Relaxed structures: Pb2TaRuO6

In Pb2TaRuO6, one Pb atom in 6 was replaced by Ga, Tl or Bi. All runs used one cell of 30 atoms, in which the atoms and the lattice relaxed.

Pb2TaRuO6 (R-3), spin-polarized, relaxed in r2SCAN+rVV10:
{"group": "R-3", "cell": {"a": 5.663, "c": 13.697}, "sites": [["O", "18f", 0.0053, 0.4636, 0.2498], ["Pb", "6c", 0, 0, 0.2501], ["Ru", "3a", 0, 0, 0], ["Ta", "3b", 0, 0, 0.5]]}

Ga substituting for Pb in Pb2TaRuO6 (R-3), 1 in 6, spin-polarized, relaxed in r2SCAN:
30
Lattice="2.8265 -4.8956 0 2.8265 4.8956 0 0 0 13.773" pbc="T T T"
Ru 0 0 0.004
Pb 2.826 1.632 1.044
O 2.653 -3.251 1.159
O 4.315 -0.972 1.159
O 1.511 -0.672 1.159
Ta 2.826 -1.632 2.291
O 4.131 -2.595 3.443
O 1.34 -2.28 3.443
O 3.008 -0.02 3.443
Pb 0 0 3.471
Ru 2.826 1.632 4.586
O 1.484 0.65 5.732
O 4.348 0.961 5.732
O 2.647 3.285 5.732
Pb 2.826 -1.632 5.769
Ta 0 0 6.915
O 2.997 -3.254 7.989
O 1.337 -0.968 7.989
O 4.146 -0.673 7.989
Pb 2.826 1.632 8.105
Ru 2.826 -1.632 9.184
O 2.686 0.011 10.342
O 4.301 2.321 10.342
O 1.492 2.564 10.342
Ga 0 0 10.391
Ta 2.826 1.632 11.451
Pb 2.826 -1.632 12.509
O 4.119 0.687 12.665
O 1.362 0.986 12.665
O 2.999 3.224 12.665

Ga substituting for Pb in Pb2TaRuO6 (R-3), 1 in 6, spin-polarized, relaxed in PBEsol:
30
Lattice="2.8115 -4.8697 0 2.8115 4.8697 0 0 0 13.7012" pbc="T T T"
Ru 0 0 0.002
Pb 2.812 1.623 1.044
O 2.643 -3.241 1.147
O 4.297 -0.96 1.147
O 1.495 -0.668 1.147
Ta 2.812 -1.623 2.279
O 4.119 -2.581 3.428
O 1.328 -2.277 3.428
O 2.987 -0.012 3.428
Pb 0 0 3.454
Ru 2.812 1.623 4.562
Pb 2.812 -1.623 5.735
O 1.481 0.655 5.699
O 4.316 0.955 5.699
O 2.638 3.26 5.699
Ta 0 0 6.879
O 2.974 -3.23 7.957
O 1.339 -0.961 7.957
O 4.122 -0.679 7.957
Pb 2.812 1.623 8.062
Ru 2.812 -1.623 9.136
Ga 0 0 10.338
O 2.673 0.003 10.281
O 4.284 2.314 10.281
O 1.477 2.553 10.281
Ta 2.812 1.623 11.39
Pb 2.812 -1.623 12.455
O 4.106 0.681 12.599
O 1.348 0.973 12.599
O 2.98 3.216 12.599

Ga substituting for Pb in Pb2TaRuO6 (R-3), 1 in 6, spin-polarized, relaxed in r2SCAN+rVV10:
30
Lattice="2.8188 -4.8824 0 2.8188 4.8824 0 0 0 13.7192" pbc="T T T"
Ru 0 0 0.002
Pb 2.819 1.627 1.048
O 2.64 -3.243 1.152
O 4.307 -0.975 1.152
O 1.509 -0.665 1.152
Ta 2.819 -1.627 2.281
O 4.118 -2.593 3.429
O 1.333 -2.27 3.429
O 3.006 -0.019 3.429
Pb 0 0 3.458
Ru 2.819 1.627 4.568
Pb 2.819 -1.627 5.746
O 1.484 0.643 5.709
O 4.339 0.963 5.709
O 2.634 3.276 5.709
Ta 0 0 6.89
O 2.995 -3.243 7.96
O 1.331 -0.972 7.96
O 4.13 -0.666 7.96
Pb 2.819 1.627 8.068
Ru 2.819 -1.627 9.149
O 2.67 0.009 10.299
O 4.295 2.308 10.299
O 1.492 2.565 10.299
Ga 0 0 10.352
Ta 2.819 1.627 11.405
Pb 2.819 -1.627 12.469
O 4.104 0.678 12.615
O 1.354 0.989 12.615
O 2.998 3.216 12.615

Tl substituting for Pb in Pb2TaRuO6 (R-3), 1 in 6, spin-polarized, relaxed in r2SCAN:
30
Lattice="2.8341 -4.9088 0 2.8341 4.9088 0 0 0 13.8124" pbc="T T T"
Ru 0 0 0.028
Pb 2.834 1.636 1.011
O 2.686 -3.262 1.18
O 4.316 -0.951 1.18
O 1.5 -0.696 1.18
Ta 2.834 -1.636 2.311
Pb 0 0 3.443
O 4.15 -2.586 3.459
O 1.354 -2.301 3.459
O 2.999 -0.022 3.459
Ru 2.834 1.636 4.589
O 1.481 0.675 5.739
O 4.343 0.945 5.739
O 2.678 3.288 5.739
Pb 2.834 -1.636 5.792
Ta 0 0 6.905
O 2.968 -3.255 7.98
O 1.365 -0.943 7.98
O 4.169 -0.71 7.98
Pb 2.834 1.636 8.092
Ru 2.834 -1.636 9.204
Tl 0 0 10.379
O 2.768 0.01 10.393
O 4.276 2.392 10.393
O 1.459 2.507 10.393
Ta 2.834 1.636 11.489
Pb 2.834 -1.636 12.549
O 4.134 0.724 12.746
O 1.394 0.967 12.746
O 2.974 3.218 12.746

Tl substituting for Pb in Pb2TaRuO6 (R-3), 1 in 6, spin-polarized, relaxed in PBEsol:
30
Lattice="2.8189 -4.8825 0 2.8189 4.8825 0 0 0 13.7425" pbc="T T T"
Ru 0 0 0.023
Pb 2.819 1.627 1.03
O 2.671 -3.249 1.163
O 4.297 -0.944 1.163
O 1.488 -0.689 1.163
Ta 2.819 -1.627 2.297
O 4.137 -2.574 3.442
O 1.34 -2.296 3.442
Pb 0 0 3.439
O 2.98 -0.012 3.442
Ru 2.819 1.627 4.568
O 1.475 0.678 5.704
O 4.313 0.939 5.704
O 2.668 3.266 5.704
Pb 2.819 -1.627 5.759
Ta 0 0 6.869
O 2.943 -3.229 7.95
O 1.37 -0.934 7.95
O 4.144 -0.719 7.95
Pb 2.819 1.627 8.072
Ru 2.819 -1.627 9.157
Tl 0 0 10.328
O 2.753 0.003 10.324
O 4.259 2.383 10.324
O 1.444 2.497 10.324
Ta 2.819 1.627 11.437
Pb 2.819 -1.627 12.509
O 4.119 0.714 12.675
O 1.378 0.959 12.675
O 2.96 3.21 12.675

Tl substituting for Pb in Pb2TaRuO6 (R-3), 1 in 6, spin-polarized, relaxed in r2SCAN+rVV10:
30
Lattice="2.8261 -4.8949 0 2.8261 4.8949 0 0 0 13.7613" pbc="T T T"
Ru 0 0 0.024
Pb 2.826 1.632 1.025
O 2.67 -3.252 1.169
O 4.307 -0.957 1.169
O 1.501 -0.687 1.169
Ta 2.826 -1.632 2.301
O 4.136 -2.585 3.444
O 1.345 -2.29 3.444
Pb 0 0 3.44
O 2.996 -0.02 3.444
Ru 2.826 1.632 4.572
O 1.479 0.668 5.715
O 4.334 0.946 5.715
O 2.665 3.28 5.715
Pb 2.826 -1.632 5.773
Ta 0 0 6.88
O 2.963 -3.244 7.953
O 1.361 -0.944 7.953
O 4.154 -0.706 7.953
Pb 2.826 1.632 8.072
Ru 2.826 -1.632 9.171
Tl 0 0 10.343
O 2.756 0.009 10.348
O 4.266 2.382 10.348
O 1.456 2.503 10.348
Ta 2.826 1.632 11.449
Pb 2.826 -1.632 12.518
O 4.119 0.715 12.695
O 1.385 0.97 12.695
O 2.974 3.21 12.695

Bi substituting for Pb in Pb2TaRuO6 (R-3), 1 in 6, spin-polarized, relaxed in r2SCAN:
30
Lattice="2.8564 -4.9474 0 2.8564 4.9474 0 0 0 13.6938" pbc="T T T"
Pb 2.856 1.649 1.091
O 2.607 -3.277 1.161
O 4.391 -1.051 1.161
O 1.571 -0.619 1.161
Ta 2.856 -1.649 2.247
Pb 0 0 3.244
O 4.109 -2.655 3.457
O 1.359 -2.231 3.457
O 3.101 -0.061 3.457
Ru 2.856 1.649 4.597
Pb 2.856 -1.649 5.484
O 1.52 0.613 5.768
O 4.422 1.01 5.768
O 2.627 3.324 5.768
Ta 0 0 6.758
Pb 2.856 1.649 8.017
O 3.165 -3.439 8.163
O 1.152 -1.022 8.163
O 4.252 -0.487 8.163
Ru 2.856 -1.649 9.177
Bi 0 0 9.918
O 2.475 0.06 10.277
O 4.423 2.114 10.277
O 1.671 2.774 10.277
Ta 2.856 1.649 11.455
Pb 2.856 -1.649 12.426
O 4.101 0.605 12.564
O 1.33 1.093 12.564
O 3.138 3.249 12.564
Ru 0 0 13.672

Bi substituting for Pb in Pb2TaRuO6 (R-3), 1 in 6, spin-polarized, relaxed in PBEsol:
30
Lattice="2.8423 -4.9229 0 2.8423 4.9229 0 0 0 13.5417" pbc="T T T"
O 2.595 -3.267 1.13
O 4.373 -1.042 1.13
O 1.558 -0.614 1.13
Pb 2.842 1.641 1.139
Ta 2.842 -1.641 2.228
Pb 0 0 3.242
O 4.107 -2.649 3.416
O 1.337 -2.232 3.416
O 3.083 -0.042 3.416
Ru 2.842 1.641 4.545
Pb 2.842 -1.641 5.493
O 1.523 0.613 5.685
O 4.393 1.013 5.685
O 2.611 3.298 5.685
Ta 0 0 6.699
Pb 2.842 1.641 7.937
O 3.145 -3.401 8.058
O 1.167 -1.023 8.058
O 4.215 -0.499 8.058
Ru 2.842 -1.641 9.062
Bi 0 0 9.865
O 2.46 0.052 10.142
O 4.409 2.105 10.142
O 1.657 2.766 10.142
Ta 2.842 1.641 11.331
Pb 2.842 -1.641 12.312
O 4.105 0.6 12.41
O 1.309 1.068 12.41
O 3.113 3.256 12.41
Ru 0 0 13.517

Bi substituting for Pb in Pb2TaRuO6 (R-3), 1 in 6, spin-polarized, relaxed in r2SCAN+rVV10:
30
Lattice="2.8497 -4.9358 0 2.8497 4.9358 0 0 0 13.5917" pbc="T T T"
O 2.592 -3.268 1.141
O 4.384 -1.058 1.141
O 1.574 -0.61 1.141
Pb 2.85 1.645 1.123
Ta 2.85 -1.645 2.234
Pb 0 0 3.246
O 4.098 -2.66 3.427
O 1.347 -2.219 3.427
O 3.104 -0.057 3.427
Ru 2.85 1.645 4.559
Pb 2.85 -1.645 5.49
O 1.524 0.598 5.715
O 4.42 1.021 5.715
O 2.606 3.317 5.715
Ta 0 0 6.717
Pb 2.85 1.645 7.959
O 3.163 -3.426 8.094
O 1.15 -1.026 8.094
O 4.235 -0.483 8.094
Ru 2.85 -1.645 9.1
Bi 0 0 9.877
O 2.457 0.063 10.188
O 4.417 2.097 10.188
O 1.675 2.777 10.188
Ta 2.85 1.645 11.37
Pb 2.85 -1.645 12.356
O 4.094 0.596 12.461
O 1.318 1.092 12.461
O 3.137 3.248 12.461
Ru 0 0 13.566
